ScInN2 (P-1)

This crystal was derived from ScInN2 (C2/m; itself made from ScN by substitution) by rearranging the Sc and In atoms into a pattern of space group P-1.

PBE: plane-wave DFT (VASP), gave the structure
PET-MAD-S 1.6: machine-learned potential, relaxed for itself
r2SCAN+rVV10: meta-GGA DFT (VASP), at the PBE geometry

Computing times, on virtual CPUs of a shared server
Method | k-points | One run
PBE (VASP) | 5×4×5 | 3.2 min on 6 CPUs
r2SCAN+rVV10 (VASP) | 5×4×5 | 4 min on 16 CPUs
PET-MAD-S 1.6 | n/a | under 1 s on 1 CPU
One run is the wall time to compute the 16-atom cell from scratch, at fixed geometry with those k-points, plus any analysis of its bands, orbitals and charges, which differs between methods.

The crystal is triclinic (P-1). Its primitive cell in POSCAR format:
ScInN2
1.0
0.9177 1.6269 5.353
-5.6462 3.282 0.0189
-5.6532 -3.2445 -0.0198
N Sc In
8 4 4
Direct
0.006 0.9924 0.0046
0.0007 0.4985 0.4853
0.9947 0.0083 0.4951
0.9982 0.5012 0.0022
0.494 0.2576 0.4954
0.4993 0.7515 0.0147
0.5018 0.7488 0.4978
0.5053 0.2417 0.0049
0.25 0.125 0.75
0.25 0.625 0.25
0.7496 0.8753 0.2493
0.7504 0.3747 0.2507
0.7546 0.373 0.7497
0.25 0.125 0.25
0.25 0.625 0.75
0.7454 0.877 0.7503

At 0 K, PET-MAD-S 1.6 finds no imaginary vibration at the zone centre. In PBE another ordering, of space group C2/c, lies 3 meV/atom lower.

Property | Method and value
Band gap (eV) | PBE gives 1.22, r2SCAN+rVV10 gives 1.68
Formation energy (eV/atom) | PBE gives −0.754, PET-MAD-S 1.6 gives −1.064
Volume per atom (Å³) | PBE gives 12.31, PET-MAD-S 1.6 gives 11.94
Bulk modulus (GPa) | PET-MAD-S 1.6 gives 193
Harmonic-mean electron mass (m_e) | PBE gives 0.165

In PBE the gap is indirect; the valence edge is mainly N p; the conduction edge is mainly In s and N s.